Relaxed structures: URu2Si2

In URu2Si2, every U atom was replaced by La, Ce or Gd. Each began in the structure of URu2Si2, and the atoms and the lattice relaxed within its symmetry.

URu2Si2 (I4/mmm), spin-polarized, not the ground state, relaxed in LDA+U (our DFT code):
{"group": "I4/mmm", "cell": {"a": 4.072, "c": 9.408}, "sites": [["Ru", "4d", 0, 0.5, 0.25], ["Si", "4e", 0, 0, 0.3746], ["U", "2a", 0, 0, 0]]}

URu2Si2 (I4/mmm), spin-polarized, not the ground state, relaxed in OFR2 (VASP) (doubtful):
{"group": "I4/mmm", "cell": {"a": 4.137, "c": 9.476}, "sites": [["Ru", "4d", 0, 0.5, 0.25], ["Si", "4e", 0, 0, 0.3725], ["U", "2a", 0, 0, 0]]}

URu2Si2 (I4/mmm), spin-polarized, not the ground state, relaxed in HSE06 (our DFT code) (doubtful):
{"group": "I4/mmm", "cell": {"a": 4.154, "c": 9.523}, "sites": [["Ru", "4d", 0, 0.5, 0.25], ["Si", "4e", 0, 0, 0.3678], ["U", "2a", 0, 0, 0]]}

URu2Si2 (I4/mmm), spin-polarized, not the ground state, relaxed in HISS (our DFT code):
{"group": "I4/mmm", "cell": {"a": 4.145, "c": 9.468}, "sites": [["Ru", "4d", 0, 0.5, 0.25], ["Si", "4e", 0, 0, 0.3679], ["U", "2a", 0, 0, 0]]}

LaRu2Si2 (I4/mmm), relaxed in LDA+U (our DFT code):
{"group": "I4/mmm", "cell": {"a": 4.172, "c": 9.784}, "sites": [["La", "2a", 0, 0, 0], ["Ru", "4d", 0, 0.5, 0.25], ["Si", "4e", 0, 0, 0.3621]]}

LaRu2Si2 (I4/mmm), relaxed in HSE06 (our DFT code):
{"group": "I4/mmm", "cell": {"a": 4.219, "c": 9.933}, "sites": [["La", "2a", 0, 0, 0], ["Ru", "4d", 0, 0.5, 0.25], ["Si", "4e", 0, 0, 0.3562]]}

CeRu2Si2 (I4/mmm), spin-polarized, relaxed in LDA+U (our DFT code):
{"group": "I4/mmm", "cell": {"a": 4.129, "c": 9.535}, "sites": [["Ce", "2a", 0, 0, 0], ["Ru", "4d", 0, 0.5, 0.25], ["Si", "4e", 0, 0, 0.3685]]}

GdRu2Si2 (I4/mmm), spin-polarized, relaxed in LDA+U (our DFT code):
{"group": "I4/mmm", "cell": {"a": 4.118, "c": 9.497}, "sites": [["Gd", "2a", 0, 0, 0], ["Ru", "4d", 0, 0.5, 0.25], ["Si", "4e", 0, 0, 0.368]]}

GdRu2Si2 (I4/mmm), spin-polarized, relaxed in HSE06 (our DFT code):
{"group": "I4/mmm", "cell": {"a": 4.173, "c": 9.549}, "sites": [["Gd", "2a", 0, 0, 0], ["Ru", "4d", 0, 0.5, 0.25], ["Si", "4e", 0, 0, 0.3637]]}

GdRu2Si2 (I4/mmm), spin-polarized, relaxed in HISS (our DFT code):
{"group": "I4/mmm", "cell": {"a": 4.17, "c": 9.481}, "sites": [["Gd", "2a", 0, 0, 0], ["Ru", "4d", 0, 0.5, 0.25], ["Si", "4e", 0, 0, 0.3622]]}

LaRu2Si2 (I4/mmm), held on the lattice of URu2Si2, relaxed in PBEsol (VASP):
{"group": "I4/mmm", "cell": {"a": 4.098, "c": 9.468}, "sites": [["La", "2a", 0, 0, 0], ["Ru", "4d", 0, 0.5, 0.25], ["Si", "4e", 0, 0, 0.3682]]}

LaRu2Si2 (I4/mmm), held on the lattice of URu2Si2, relaxed in LDA+U (our DFT code):
{"group": "I4/mmm", "cell": {"a": 4.072, "c": 9.408}, "sites": [["La", "2a", 0, 0, 0], ["Ru", "4d", 0, 0.5, 0.25], ["Si", "4e", 0, 0, 0.3681]]}

LaRu2Si2 (I4/mmm), held on the lattice of URu2Si2, relaxed in r2SCAN (our DFT code):
{"group": "I4/mmm", "cell": {"a": 4.165, "c": 9.55}, "sites": [["La", "2a", 0, 0, 0], ["Ru", "4d", 0, 0.5, 0.25], ["Si", "4e", 0, 0, 0.3644]]}

LaRu2Si2 (I4/mmm), held on the lattice of URu2Si2, relaxed in HSE06 (our DFT code):
{"group": "I4/mmm", "cell": {"a": 4.154, "c": 9.523}, "sites": [["La", "2a", 0, 0, 0], ["Ru", "4d", 0, 0.5, 0.25], ["Si", "4e", 0, 0, 0.3625]]}
